Relaxed structures from a DFT study of interstitial N in CdSe (P63mc)

They can include metastable forms and reference structures, such as a clean host or a free molecule. Learned potentials proposed many of the starting structures, and made any amorphous part.

A periodic cell (Cd24NSe24, charge -3), relaxed in r2SCAN+rVV10:
49
Lattice="8.6326 0 -7.0431 -4.3163 7.476 -7.0431 4.3163 7.476 7.0431" pbc="T T T"
N 4.032 7.314 -12.581
Cd 4.242 5.571 -10.967
Cd 2.656 8.423 -10.987
Se 4.259 5.079 -8.126
Se 2.248 8.686 -8.141
Se 6.458 8.656 -7.858
Cd 2.006 6.181 -7.247
Cd 0.125 9.903 -7.17
Cd 4.282 2.64 -7.131
Cd 6.5 6.092 -7.13
Cd 4.279 10.006 -7.103
Cd 8.589 1.841 -6.681
Cd -2.768 6.498 -6.654
Cd 6.655 13.831 -6.652
Se 4.602 2.435 -4.491
Se 2.302 6.114 -4.515
Se 0.07 9.948 -4.5
Se 6.566 6.36 -4.43
Se 4.24 9.915 -4.415
Se 8.666 10.273 -4.44
Se 8.862 2.856 -4.193
Se -1.768 6.212 -4.153
Se 5.903 13.437 -4.027
Cd 2.409 1.227 -3.599
Cd 4.494 4.925 -3.604
Cd 2.141 8.568 -3.573
Cd 6.558 8.902 -3.601
Cd -2.118 8.728 -3.506
Cd 0.29 4.868 -3.302
Cd 8.746 5.309 -3.331
Cd 3.816 12.227 -3.159
Se 2.255 1.265 -0.976
Se 10.64 8.745 -0.997
Se -0.107 12.331 -1.008
Se 4.351 4.979 -0.936
Se 2.14 8.605 -0.912
Se 6.428 8.778 -0.928
Se 0.001 4.641 -0.698
Se 8.769 5.106 -0.713
Se 3.931 12.529 -0.57
Cd 2.076 6.083 -0.039
Cd 6.51 6.256 -0.043
Cd 0.003 9.915 -0.018
Cd 4.25 9.993 -0.013
Se 6.339 6.226 2.594
Se 2.19 6.461 2.577
Se 4.498 9.938 2.626
Cd 4.186 4.964 3.439
Cd 2.188 8.984 3.465

A periodic cell (Cd24NSe24, charge -1), relaxed in r2SCAN+rVV10:
49
Lattice="8.6326 0 -7.0431 -4.3163 7.476 -7.0431 4.3163 7.476 7.0431" pbc="T T T"
Cd 4.44 5.026 -10.559
Se 2.076 8.699 -8.258
Se 4.32 5.187 -7.932
Se 6.506 8.773 -7.871
Cd -2.126 6.263 -7.058
Cd 2.114 6.392 -7.078
Cd 4.138 9.77 -7.097
Cd 0.058 9.918 -7.141
Cd 6.537 6.282 -7.021
Cd 6.582 13.219 -7.021
Cd 8.508 2.606 -6.947
N 6.449 1.919 -6.768
Cd 4.44 2.844 -6.822
Cd 6.501 1.307 -4.543
Se 0.111 9.969 -4.462
Se -2.058 6.279 -4.408
Se 2.255 6.296 -4.422
Se 6.57 6.303 -4.362
Se 4.404 9.956 -4.424
Se 8.751 10 -4.357
Se 6.551 13.625 -4.427
Se 8.815 2.569 -4.283
Se 4.213 2.612 -4.193
Cd 0.086 12.457 -3.594
Cd 0.116 5.059 -3.533
Cd -2.014 8.752 -3.471
Cd 2.245 8.767 -3.498
Cd 4.369 12.443 -3.518
Cd 2.122 1.271 -3.387
Cd 8.693 5.029 -3.418
Cd 4.413 5.106 -3.423
Cd 6.586 8.795 -3.437
Se 10.318 8.064 -1.022
Se 0.051 5.053 -0.899
Se 2.256 8.685 -0.856
Se 0.182 12.305 -0.946
Se 4.342 12.459 -0.868
Se 2.036 1.314 -0.766
Se 8.563 4.822 -0.801
Se 4.437 5.027 -0.791
Se 6.649 8.875 -0.796
Cd 2.23 6.19 0.02
Cd 6.595 6.372 0.028
Cd 4.4 9.957 0.011
Cd 0.096 9.875 0.061
Se 2.219 6.218 2.654
Se 6.557 6.298 2.68
Se 4.352 10.03 2.669
Cd 2.29 8.711 3.57

A periodic cell (Cd24NSe24, charge +1, atomic moments summing to 1.3 μB), relaxed in r2SCAN+rVV10:
49
Lattice="8.6326 0 -7.0431 -4.3163 7.476 -7.0431 4.3163 7.476 7.0431" pbc="T T T"
Cd 4.308 4.994 -10.477
Cd 2.167 8.704 -10.495
Cd 6.465 8.705 -10.506
Se 2.203 8.663 -7.855
Se 6.48 8.663 -7.866
Se 4.252 5.002 -7.844
Cd 2.056 6.175 -6.952
Cd 6.464 6.169 -6.994
Cd 4.36 9.905 -6.952
Cd 8.606 9.925 -6.97
Cd 6.367 13.638 -6.973
Cd 8.465 2.34 -6.865
Cd 0.389 10.191 -6.812
Se 4.392 2.517 -4.428
Se 8.631 2.503 -4.268
Se -2.135 6.204 -4.256
Se 2.151 6.236 -4.32
Se 6.491 6.255 -4.35
Se 0.009 9.977 -4.28
Se 4.321 9.981 -4.316
Se 8.634 9.992 -4.333
Se 6.477 13.708 -4.337
Cd 4.334 4.999 -3.533
Cd 8.635 5.015 -3.458
Cd 6.49 8.74 -3.465
Cd 10.78 8.7 -3.517
Cd 0.047 4.973 -3.397
Cd 2.182 8.721 -3.441
Cd -0.015 12.488 -3.443
Cd 4.34 12.473 -3.447
Se 2.667 1.611 -1.369
Se 4.286 5.024 -0.881
Se 10.717 8.626 -0.876
Se -0.037 4.822 -0.771
Se 8.567 4.912 -0.825
Se 2.1 8.652 -0.812
Se 6.408 8.759 -0.808
Se -0.108 12.408 -0.816
Se 4.165 12.536 -0.814
N 1.52 0.874 -0.271
Cd 6.452 6.245 -0.024
Cd 4.199 10.017 -0.027
Cd 8.627 9.972 -0.046
Cd 2.084 6.15 0.056
Cd 1.962 13.635 0.186
Se 6.471 6.151 2.631
Se 4.25 10.013 2.629
Se 2.158 6.216 2.685
Cd 6.459 8.713 2.929

A periodic cell (Cd24NSe24, charge +3), relaxed in r2SCAN+rVV10:
49
Lattice="8.6326 0 -7.0431 -4.3163 7.476 -7.0431 4.3163 7.476 7.0431" pbc="T T T"
Cd 2.015 8.537 -10.432
Se 6.347 8.802 -7.969
Se 4.359 4.954 -7.897
Se 2.07 8.666 -7.861
Cd 7.991 2.751 -7.766
Cd 8.546 9.978 -7.102
Cd 2.198 6.156 -7.026
Cd 6.419 6.35 -7.034
Cd 4.202 9.937 -6.97
Cd 6.436 13.623 -6.983
Cd 0.1 9.986 -6.79
N -3.151 9.348 -5.203
Se 8.217 2.685 -4.907
Se 4.468 2.491 -4.511
Se 8.631 9.919 -4.463
Se 6.56 6.188 -4.4
Se 2.313 6.259 -4.412
Se 4.456 9.939 -4.37
Se 6.625 13.666 -4.38
Se -2.052 6.099 -4.3
Se 0.238 9.947 -4.219
Cd 0.216 4.992 -3.577
Cd 4.403 4.954 -3.561
Cd 8.728 12.341 -3.469
Cd 4.463 12.41 -3.519
Cd 8.731 5.124 -3.417
Cd -1.827 8.56 -3.45
Cd 2.401 8.681 -3.377
Cd 6.564 8.663 -3.442
Cd 0.13 12.457 -3.441
Se 10.511 8.489 -1.131
Se -0.028 5.207 -0.954
Se 4.266 4.808 -0.935
Se 4.313 12.515 -0.88
Se 8.598 4.921 -0.846
Se 2.124 8.711 -0.769
Se 6.331 8.653 -0.8
Se 0.001 12.518 -0.841
Cd 6.387 6.115 -0.054
Cd 8.539 9.918 -0.144
Cd 2.233 6.192 -0.042
Se 1.668 1.51 0.134
Cd 4.23 10.04 0.054
Cd 2.161 13.505 0.168
Se 2.278 6.025 2.575
Se 6.596 6.109 2.611
Cd 6.57 8.658 2.809
Se 4.341 9.927 2.761
Cd 2.113 8.554 3.249

A periodic cell (Cd24NSe24, charge -2, atomic moments summing to 0.7 μB), relaxed in r2SCAN+rVV10:
49
Lattice="8.6326 0 -7.0431 -4.3163 7.476 -7.0431 4.3163 7.476 7.0431" pbc="T T T"
N 4.07 7.335 -12.573
Cd 2.582 8.473 -10.963
Cd 4.298 5.526 -10.927
Se 4.247 5.061 -8.113
Se 2.216 8.666 -8.136
Se 6.472 8.668 -7.821
Cd 2.032 6.184 -7.172
Cd 4.255 2.616 -7.121
Cd 6.474 6.094 -7.123
Cd 0.117 9.906 -7.136
Cd 4.253 9.969 -7.105
Cd 8.638 9.923 -6.998
Cd 6.602 13.809 -6.76
Cd 8.595 1.911 -6.742
Cd -2.685 6.469 -6.71
Se 4.572 2.448 -4.483
Se 2.276 6.128 -4.473
Se 0.117 10.002 -4.467
Se 6.545 6.346 -4.431
Se 4.266 9.909 -4.422
Se 8.693 10.253 -4.385
Se 8.88 2.762 -4.214
Se -1.787 6.288 -4.186
Se 5.996 13.45 -4.185
Cd 2.365 1.265 -3.594
Cd 4.473 4.937 -3.583
Cd 6.568 8.882 -3.588
Cd 2.17 8.591 -3.54
Cd 8.696 5.234 -3.38
Cd -2.007 8.798 -3.424
Cd 0.238 4.875 -3.319
Cd 3.887 12.257 -3.25
Se 2.244 1.265 -0.958
Se 10.645 8.713 -0.964
Se -0.122 12.359 -0.957
Se 4.326 4.968 -0.923
Se 2.127 8.622 -0.886
Se 6.418 8.76 -0.923
Se 8.717 5.053 -0.765
Se -0.027 4.66 -0.713
Se 3.984 12.538 -0.654
Cd 2.064 6.089 -0.051
Cd 6.485 6.24 -0.054
Cd 4.25 10.003 -0.026
Se 6.368 6.259 2.593
Se 2.165 6.397 2.581
Se 4.454 9.949 2.622
Cd 4.221 5.021 3.468
Cd 2.191 8.896 3.47

A periodic cell (Cd24NSe24, atomic moments summing to 0.7 μB), relaxed in r2SCAN+rVV10:
49
Lattice="8.6326 0 -7.0431 -4.3163 7.476 -7.0431 4.3163 7.476 7.0431" pbc="T T T"
N 2.877 6.772 -10.975
Cd 4.301 5.201 -10.493
Cd 2.541 8.899 -10.484
Se 4.351 4.932 -7.862
Se 2.184 8.73 -7.875
Se 6.497 8.717 -7.92
Cd 2.208 6.228 -7.06
Cd -2.114 6.24 -7.01
Cd 6.477 6.229 -7.029
Cd 4.35 9.941 -7.003
Cd 0.019 9.982 -7.033
Cd 8.623 9.96 -6.989
Cd 4.385 2.446 -6.934
Se 5.651 13.856 -4.827
Se 8.906 2.64 -4.482
Se 2.211 6.195 -4.409
Se -2.071 6.256 -4.376
Se 6.502 6.307 -4.392
Se 4.36 9.777 -4.371
Se 0.116 10.011 -4.39
Se 8.665 10.162 -4.359
Se 4.546 2.505 -4.309
Cd 8.658 5.082 -3.589
Cd 2.369 1.224 -3.541
Cd 0.066 4.977 -3.51
Cd 4.38 4.995 -3.507
Cd 2.167 8.64 -3.455
Cd -2.008 8.74 -3.522
Cd 6.63 8.769 -3.452
Cd 4.133 12.183 -3.457
Se 8.545 4.91 -0.959
Se 2.218 1.229 -0.896
Se 0.012 5.003 -0.869
Se 4.302 4.999 -0.859
Se 10.836 8.75 -0.916
Se 0.051 12.446 -0.856
Se 4.346 12.442 -0.863
Se 2.17 8.739 -0.817
Se 6.537 8.715 -0.814
Cd 10.76 6.181 -0.342
Cd 0.062 2.49 -0.064
Cd 2.157 6.233 0.039
Cd 6.464 6.215 0.027
Cd 4.359 9.953 0.036
Se 6.44 6.204 2.666
Se 2.183 6.37 2.681
Se 4.483 9.967 2.67
Cd 4.276 5.018 3.536
Cd 2.22 8.9 3.485

A periodic cell (Cd24NSe24, charge +2, atomic moments summing to 0.7 μB), relaxed in r2SCAN+rVV10:
49
Lattice="8.6326 0 -7.0431 -4.3163 7.476 -7.0431 4.3163 7.476 7.0431" pbc="T T T"
Cd 2.118 8.567 -10.484
Se 4.302 4.957 -7.891
Se 2.045 8.694 -7.891
Se 6.363 8.777 -7.937
Cd 8.023 2.751 -7.614
Cd 8.565 9.962 -7.097
Cd 2.146 6.193 -7.048
Cd 6.399 6.306 -7.035
Cd 4.192 9.947 -7.012
Cd 6.44 13.621 -7.011
Cd -2.201 6.135 -6.862
Cd 0.014 9.973 -6.816
N -3.068 9.27 -5.097
Se 8.271 2.651 -4.839
Se 4.464 2.489 -4.487
Se 8.636 9.935 -4.459
Se 6.549 6.209 -4.402
Se 2.311 6.26 -4.427
Se 4.453 9.964 -4.394
Se 6.592 13.648 -4.395
Se -2.047 6.06 -4.278
Se 0.257 9.959 -4.231
Cd 0.227 4.973 -3.589
Cd 4.4 4.956 -3.556
Cd 8.716 5.043 -3.499
Cd 6.554 8.682 -3.47
Cd 4.443 12.426 -3.495
Cd 8.706 12.36 -3.464
Cd -1.761 8.514 -3.413
Cd 2.406 8.688 -3.401
Cd 0.112 12.466 -3.448
Se 10.531 8.522 -1.101
Se -0.041 5.198 -0.974
Se 4.278 4.839 -0.928
Se 8.613 4.924 -0.9
Se 4.259 12.52 -0.864
Se 2.124 8.686 -0.792
Se 6.347 8.666 -0.818
Se 0.003 12.488 -0.84
Cd 6.415 6.115 -0.076
Cd 8.546 9.924 -0.106
Cd 2.213 6.167 -0.026
Cd 4.223 10.028 0.022
Se 1.715 1.474 0.178
Se 2.267 6.08 2.591
Se 6.582 6.114 2.593
Cd 6.563 8.668 2.749
Se 4.332 9.926 2.71
Cd 2.113 8.588 3.298

A periodic cell (Cd24NSe24, charge +1, atomic moments summing to 1.3 μB), relaxed in r2SCAN+rVV10:
49
Lattice="8.6326 0 -7.0431 -4.3163 7.476 -7.0431 4.3163 7.476 7.0431" pbc="T T T"
Cd 4.376 5.035 -10.63
Se 4.303 5.033 -7.993
Se 6.44 8.74 -7.958
Se 2.124 8.724 -7.935
Cd 4.342 2.561 -7.095
Cd 6.446 6.247 -7.082
Cd 4.279 9.98 -7.106
Cd 2.186 6.252 -7.022
Cd 8.595 9.913 -7.013
Se 4.422 2.601 -4.452
Se -2.138 6.257 -4.525
Se -0.012 9.904 -4.48
Se 4.324 9.931 -4.456
Se 8.675 2.532 -4.447
Se 2.181 6.259 -4.39
Se 6.473 6.254 -4.44
Se 8.651 10.001 -4.391
Se 6.526 13.786 -4.432
Se 2.145 13.222 -3.751
Cd 2.195 1.483 -3.74
Cd -0.002 5.054 -3.562
Cd -2.173 8.688 -3.551
Cd 6.512 8.723 -3.586
Cd 6.53 1.314 -3.517
Cd 8.591 5.007 -3.53
Cd 4.337 5.061 -3.475
Cd 2.16 8.744 -3.515
Cd 10.788 8.743 -3.484
Cd -0.473 12.209 -3.387
Cd 4.777 12.238 -3.362
Se 2.13 1.28 -1.064
Se 6.462 8.88 -0.952
Se -0.047 4.991 -0.924
Se 8.552 5.018 -0.87
Se 2.119 8.721 -0.891
Se 10.784 8.719 -0.866
Se 4.33 5.031 -0.829
Se -0.071 12.42 -0.813
Se 4.323 12.477 -0.808
Cd 0.008 2.499 -0.054
Cd 4.259 2.492 -0.093
Cd 2.111 6.213 -0.07
Cd 6.452 6.411 -0.121
Cd 2.113 13.777 -0.128
Cd 10.715 6.229 -0.023
Cd 4.252 9.961 -0.007
N 6.471 7.001 2.08
Se 2.091 6.287 2.59
Se 4.246 10.031 2.615

A periodic cell (Cd24NSe24, charge +1, atomic moments summing to 1.3 μB), relaxed in r2SCAN+rVV10:
49
Lattice="8.6326 0 -7.0431 -4.3163 7.476 -7.0431 4.3163 7.476 7.0431" pbc="T T T"
Cd 2.166 8.67 -10.468
Se 4.613 5.621 -8.351
Se 6.475 8.81 -7.935
Se 2.09 8.547 -7.842
N 3.632 4.498 -7.406
Cd 8.544 2.378 -6.964
Cd -0.014 9.914 -7.025
Cd 4.219 9.862 -7.032
Cd 1.881 6.083 -6.876
Cd 6.903 6.475 -6.874
Se -2.061 6.27 -4.47
Se 6.425 13.719 -4.464
Se 4.307 9.921 -4.403
Se 8.628 9.886 -4.388
Se 0.028 9.987 -4.386
Se 4.342 2.447 -4.334
Se 8.611 2.444 -4.341
Se 2.162 6.205 -4.299
Se 6.496 6.206 -4.335
Cd 8.662 12.45 -4.103
Cd 4.314 12.418 -3.592
Cd 2.161 1.231 -3.496
Cd -0.005 4.936 -3.482
Cd 4.326 4.936 -3.516
Cd 8.66 4.939 -3.489
Cd -2.123 8.747 -3.542
Cd 2.154 8.727 -3.485
Cd 6.44 8.706 -3.491
Cd 0.012 12.458 -3.481
Se 2.108 1.266 -0.862
Se 4.315 4.912 -0.881
Se 8.571 4.885 -0.859
Se 2.08 8.618 -0.851
Se 6.372 8.625 -0.865
Se 10.673 8.756 -0.884
Se 4.219 12.311 -0.949
Se 0.019 4.868 -0.849
Se -0.043 12.503 -0.832
Cd 10.674 6.242 -0.071
Cd 2.175 13.724 -0.089
Cd 2.177 6.125 0.024
Cd 6.443 6.15 0.029
Cd 4.222 9.851 0.024
Cd 0.014 10.008 -0.001
Cd 8.484 9.813 0.102
Se 2.161 6.201 2.669
Se 6.47 6.225 2.666
Se 4.329 9.949 2.655
Cd 2.199 8.692 3.522

A periodic cell (Cd24NSe24, atomic moments summing to 0.7 μB), relaxed in r2SCAN+rVV10:
49
Lattice="8.6326 0 -7.0431 -4.3163 7.476 -7.0431 4.3163 7.476 7.0431" pbc="T T T"
Cd 4.455 5.258 -10.362
Se 6.149 8.58 -8.058
Se 2.015 8.72 -7.951
Se 4.223 4.968 -7.794
Cd 8.236 9.896 -7.246
Cd 8.582 2.519 -7.016
Cd 6.427 6.178 -6.98
Cd 2.046 6.258 -7.015
Cd 4.146 9.973 -7.043
Cd 6.454 13.638 -6.975
N 7.956 9.778 -5.048
Se 9.578 10.493 -4.548
Se 4.336 2.541 -4.398
Se 8.599 2.59 -4.384
Se 2.182 6.282 -4.379
Se 6.494 6.287 -4.358
Se -2.046 6.377 -4.404
Se 4.247 10.009 -4.412
Se 0.039 10.05 -4.412
Se 6.535 13.683 -4.334
Cd 6.525 8.855 -3.696
Cd 6.479 1.258 -3.552
Cd -2.149 8.866 -3.615
Cd 2.24 1.267 -3.461
Cd 0.047 5.008 -3.526
Cd 4.338 5.027 -3.51
Cd 8.661 5.069 -3.48
Cd 2.143 8.751 -3.456
Cd 4.32 12.483 -3.518
Se 6.362 8.759 -1.02
Se -0.053 4.987 -0.883
Se 4.241 5.016 -0.864
Se -0.075 12.425 -0.924
Se 4.247 12.438 -0.874
Se 2.069 1.2 -0.831
Se 8.585 5 -0.843
Se 1.975 8.784 -0.836
Se 10.719 8.691 -0.706
Cd 6.416 6.294 -0.058
Cd 4.204 2.511 -0.008
Cd 2.086 6.29 -0.016
Cd 4.193 9.943 0.013
Cd 8.476 9.914 0.004
Cd 2.07 13.621 0.018
Se 2.167 6.306 2.644
Se 6.516 6.295 2.597
Se 4.439 9.987 2.657
Cd 4.353 5.067 3.476
Cd 2.384 8.667 3.761

A periodic cell (Cd24NSe24, atomic moments summing to 0.7 μB), relaxed in r2SCAN+rVV10:
49
Lattice="8.6326 0 -7.0431 -4.3163 7.476 -7.0431 4.3163 7.476 7.0431" pbc="T T T"
Cd 4.405 5.049 -10.535
Cd 1.639 8.467 -10.485
N 4.858 10.219 -10.263
Cd 4.314 9.923 -7.96
Se 4.315 4.965 -7.893
Se 2.033 8.636 -7.929
Se 6.59 8.617 -7.798
Cd 2.126 6.149 -7.022
Cd 6.497 13.693 -6.992
Cd 6.473 6.127 -6.938
Se 4.349 9.905 -4.757
Se 8.011 2.317 -4.545
Se 4.12 2.528 -4.466
Se 2.204 6.235 -4.389
Se -2.139 6.405 -4.368
Se 0.144 10.046 -4.41
Se 6.452 13.568 -4.37
Se 6.626 6.168 -4.317
Se 8.633 10.015 -4.345
Cd 6.396 8.743 -3.625
Cd 2.328 8.763 -3.592
Cd 4.313 12.216 -3.572
Cd 4.398 4.993 -3.548
Cd -0.001 5.071 -3.542
Cd 10.756 8.73 -3.493
Cd 0.104 12.521 -3.514
Cd 8.887 5.053 -3.37
Cd -1.938 8.898 -3.378
Se 6.393 8.72 -0.954
Se 2.164 1.219 -0.86
Se 0.003 4.983 -0.893
Se 4.308 4.983 -0.904
Se 2.153 8.731 -0.934
Se 4.283 12.422 -0.911
Se -0.001 12.454 -0.867
Se 8.601 5.081 -0.766
Se 10.763 8.703 -0.848
Cd 0.02 2.488 -0.108
Cd 2.155 6.247 -0.063
Cd 8.55 9.917 -0.067
Cd 4.285 2.526 0.015
Cd 6.399 6.277 0.035
Cd 4.28 9.953 0.02
Cd 2.156 13.674 0.037
Cd 0.047 9.979 0.065
Se 2.278 6.277 2.589
Se 6.565 6.27 2.67
Se 4.237 10.035 2.659
Cd 6.342 8.75 3.545

A periodic cell (Cd48NSe48, charge -1), relaxed in r2SCAN+rVV10:
97
Lattice="0 0 14.0861 12.9489 7.476 0 0 14.9521 0" pbc="T T T"
Cd 4.142 2.51 0.009
Cd 2.178 6.182 0.048
Cd 4.342 9.941 0.022
Cd 12.732 10.098 0.047
Cd 6.373 13.688 0.05
Cd 2.088 13.784 0.02
Cd 8.473 17.282 0.048
Cd 0.045 9.848 0.053
N 10.694 9.355 0.225
Cd 8.681 10.283 0.185
Cd 10.724 8.734 2.451
Se 6.425 6.234 2.632
Se 10.755 13.686 2.621
Se 10.761 21.05 2.598
Se 4.278 2.487 2.659
Se 0.081 2.552 2.73
Se 2.113 6.232 2.691
Se 4.243 9.959 2.674
Se 2.14 13.711 2.667
Se 6.436 13.716 2.69
Se 8.579 17.423 2.685
Se 12.909 17.441 2.69
Se 8.44 10.04 2.826
Cd 4.278 4.976 3.532
Cd 8.559 4.986 3.545
Cd 10.749 16.167 3.514
Cd 2.106 8.717 3.567
Cd 6.352 8.679 3.616
Cd 4.291 12.442 3.552
Cd 0 12.472 3.577
Cd 8.61 12.518 3.632
Cd 12.893 12.477 3.604
Cd 2.151 16.183 3.605
Cd 6.419 16.204 3.567
Se 10.75 8.685 5.791
Se 2.112 1.235 6.239
Se 4.3 4.971 6.184
Se 8.59 4.963 6.186
Se 2.133 8.712 6.214
Se 4.263 12.428 6.201
Se 12.911 12.46 6.24
Se 6.41 16.185 6.214
Se 10.743 16.188 6.162
Se 12.903 19.92 6.211
Se 6.439 8.708 6.251
Se 8.594 12.464 6.264
Cd 10.74 6.351 6.948
Cd 8.739 9.881 6.944
Cd 12.762 9.884 6.921
Cd 12.9 17.418 7.046
Cd 4.257 2.493 7.101
Cd 2.145 6.213 7.065
Cd 6.449 6.216 7.096
Cd 4.291 9.949 7.126
Cd 2.114 13.688 7.074
Cd 6.406 13.688 7.082
Cd 10.756 13.718 7.085
Cd 8.586 17.426 7.054
Se 8.696 9.933 9.613
Se 12.938 9.984 9.6
Se 10.757 21.136 9.6
Se 4.287 2.495 9.745
Se 2.171 6.22 9.705
Se 6.46 6.246 9.744
Se 2.127 13.7 9.721
Se 6.414 13.682 9.719
Se 10.757 13.721 9.721
Se 8.599 17.402 9.698
Se 12.942 17.392 9.689
Se 4.341 9.944 9.765
Cd 10.881 8.684 10.548
Cd 8.596 12.403 10.486
Cd 12.934 12.462 10.509
Cd 12.893 19.907 10.508
Cd 2.103 1.25 10.573
Cd 4.315 4.986 10.634
Cd 2.158 8.706 10.594
Cd 6.569 8.751 10.634
Cd 4.265 12.438 10.626
Cd 6.445 16.173 10.594
Cd 10.769 16.203 10.616
Cd 8.619 19.911 10.552
Se 10.316 8.036 12.995
Se 0.13 12.282 13.149
Se 8.559 12.625 13.132
Se 1.944 1.311 13.216
Se 0.006 5.059 13.153
Se 2.203 8.66 13.233
Se 6.284 16.157 13.232
Se 8.518 19.725 13.184
Se 4.368 5.013 13.27
Se 6.582 8.849 13.276
Se 4.226 12.453 13.266
Se 10.748 16.232 13.256
Cd 10.778 13.712 14.044
Cd 6.578 6.335 14.057
Cd 10.829 20.667 14.083

A periodic cell (Cd48NSe48, charge +1, atomic moments summing to 1.3 μB), relaxed in r2SCAN+rVV10:
97
Lattice="0 0 14.0861 12.9489 7.476 0 0 14.9521 0" pbc="T T T"
Cd 2.132 6.211 0.004
Cd 6.445 13.689 0.018
Cd 12.768 9.872 0.141
Cd 1.992 13.601 0.135
Cd 4.755 17.695 0.175
Se 2.162 6.247 2.636
Se 6.489 6.245 2.614
Se 10.8 6.24 2.609
Se 0 9.97 2.63
Se 4.319 9.972 2.603
Se 8.626 9.985 2.62
Se 6.484 13.714 2.648
Se 10.785 13.718 2.604
Se 8.646 17.453 2.613
Se 4.313 2.497 2.71
Se 12.934 9.989 2.74
Se 2.167 13.69 2.736
Cd 4.327 5.031 3.512
Cd 8.646 4.993 3.484
Cd 2.167 8.743 3.506
Cd 6.472 8.733 3.495
Cd 10.747 8.711 3.523
Cd 4.362 12.431 3.532
Cd 8.649 12.469 3.516
Cd 12.938 12.526 3.52
Cd 6.515 16.2 3.52
Cd 10.791 16.197 3.51
Cd 12.917 19.921 3.53
Cd 2.129 1.233 3.567
Se 4.312 5.034 6.147
Se 8.608 4.979 6.127
Se 6.462 8.745 6.139
Se 2.166 1.253 6.225
Se 2.163 8.731 6.151
Se 10.758 8.71 6.158
Se 4.34 12.452 6.166
Se 8.641 12.477 6.157
Se 12.946 12.497 6.158
Se 6.503 16.179 6.154
Se 10.786 16.188 6.15
Se 12.909 19.926 6.164
Cd 4.38 2.541 6.943
Cd 10.75 6.22 7.016
Cd 2.149 6.25 7.048
Cd 6.484 6.262 7.014
Cd 8.613 9.987 7.012
Cd 12.9 9.998 6.961
Cd 2.148 13.65 6.971
Cd 12.943 17.427 7.018
Cd 8.645 17.454 7.022
Cd 4.308 9.967 7.051
Cd 6.484 13.696 7.055
Cd 10.789 13.712 7.065
Se 4.391 2.548 9.609
Se 12.875 10.002 9.625
Se 2.149 13.632 9.634
Se 2.148 6.238 9.692
Se 10.762 6.221 9.658
Se 6.486 6.252 9.659
Se 0.008 9.965 9.658
Se 4.31 9.991 9.694
Se 8.625 9.983 9.655
Se 6.473 13.706 9.696
Se 10.805 13.695 9.705
Se 8.652 17.452 9.666
Cd 2.149 1.245 9.899
Cd 4.326 5.029 10.524
Cd 6.475 8.74 10.526
Cd 10.754 8.699 10.515
Cd 6.504 16.2 10.523
Cd 10.804 16.2 10.531
Cd 12.904 19.929 10.52
Cd 0.014 4.991 10.593
Cd 8.612 4.98 10.561
Cd 2.159 8.736 10.553
Cd 4.331 12.472 10.593
Cd 8.638 12.458 10.554
Se 2.682 1.59 12.707
Se 0.032 4.847 13.232
Se 8.576 4.954 13.194
Se 4.347 5.072 13.175
Se 2.158 8.697 13.193
Se 10.714 8.678 13.16
Se 6.446 8.802 13.168
Se 8.611 12.48 13.193
Se 4.218 12.557 13.232
Se 10.84 16.137 13.17
Se 6.559 16.173 13.175
Se 12.875 19.891 13.166
N 1.506 15.818 13.766
Cd 4.273 10.027 14.046
Cd 10.824 13.642 14.045
Cd 6.497 6.343 14.064
Cd 0.008 9.931 14.08
Cd 8.608 10 14.068
Cd 8.729 17.411 14.059
Cd 10.731 21.146 14.055

A periodic cell (Cd48NSe48, atomic moments summing to 0.7 μB), relaxed in r2SCAN+rVV10:
97
Lattice="0 0 14.0861 12.9489 7.476 0 0 14.9521 0" pbc="T T T"
Cd 6.445 6.218 0.025
Cd 4.344 9.964 0.03
Cd 2.176 13.724 0.024
Cd 10.781 13.702 0.001
Cd 12.947 17.446 0.032
Cd 8.698 9.906 0.07
Se 9.925 6.368 2.189
Se 4.364 2.523 2.639
Se 0.178 2.659 2.583
Se 2.124 6.367 2.622
Se 6.476 13.641 2.629
Se 10.799 13.732 2.644
Se 8.61 17.235 2.601
Se 6.386 6.175 2.662
Se 4.405 9.934 2.667
Se 8.793 9.951 2.705
Se 2.211 13.697 2.657
Se 12.92 17.616 2.672
N 11.457 6.759 3.115
Cd 4.184 5.013 3.515
Cd 6.616 8.677 3.484
Cd 2.147 8.864 3.51
Cd 4.338 12.411 3.548
Cd 8.655 12.451 3.508
Cd 6.424 16.098 3.539
Cd 2.216 16.195 3.476
Cd 10.863 16.211 3.539
Cd 0.025 5.098 3.551
Cd 11.085 8.894 3.622
Cd 8.409 19.631 3.551
Cd 12.894 20.123 3.568
Se 6.486 8.72 6.135
Se 2.148 16.185 6.132
Se 8.648 19.919 6.148
Se 0.001 4.995 6.187
Se 4.29 4.975 6.155
Se 2.166 8.739 6.154
Se 10.795 8.768 6.237
Se 0.012 12.445 6.209
Se 4.326 12.45 6.189
Se 8.629 12.483 6.158
Se 6.46 16.185 6.174
Se 10.815 16.19 6.176
Cd 4.292 2.479 7.023
Cd 6.465 6.226 6.98
Cd 2.159 6.253 7.04
Cd 10.813 6.25 7.014
Cd 4.334 9.951 7.047
Cd 8.604 10.001 7.04
Cd 2.168 13.709 7.041
Cd 8.637 17.419 7.016
Cd 0.034 2.502 7.07
Cd 0.016 9.955 7.075
Cd 6.476 13.7 7.073
Cd 10.784 13.7 7.061
Se 6.434 6.254 9.63
Se 0.029 2.504 9.704
Se 4.324 2.5 9.666
Se 10.767 6.228 9.674
Se 2.149 6.258 9.684
Se 0.008 9.96 9.711
Se 4.334 9.951 9.696
Se 8.611 9.977 9.684
Se 2.175 13.712 9.684
Se 6.475 13.691 9.712
Se 10.766 13.703 9.702
Se 8.638 17.401 9.656
Cd 8.569 4.959 10.434
Cd 4.3 4.992 10.541
Cd 10.787 8.745 10.505
Cd 0.003 12.473 10.515
Cd 12.945 12.484 10.542
Cd 2.174 8.738 10.602
Cd 6.487 8.712 10.607
Cd 4.314 12.44 10.571
Cd 8.626 12.446 10.613
Cd 2.183 16.199 10.562
Cd 6.466 16.193 10.552
Cd 10.8 16.192 10.577
Se 8.519 4.925 13.081
Se 4.295 4.985 13.187
Se 2.167 8.741 13.241
Se 6.511 8.712 13.25
Se 10.828 8.713 13.154
Se 0.05 12.444 13.176
Se 4.305 12.442 13.211
Se 12.935 12.474 13.182
Se 2.185 16.196 13.201
Se 6.465 16.169 13.192
Se 10.803 16.199 13.218
Se 8.638 12.411 13.251
Cd 10.755 21.09 13.745
Cd 0.02 2.497 14.037
Cd 8.623 17.431 14.048
Cd 2.139 6.229 14.064
Cd 6.471 13.68 14.07
Cd 4.335 17.452 14.083
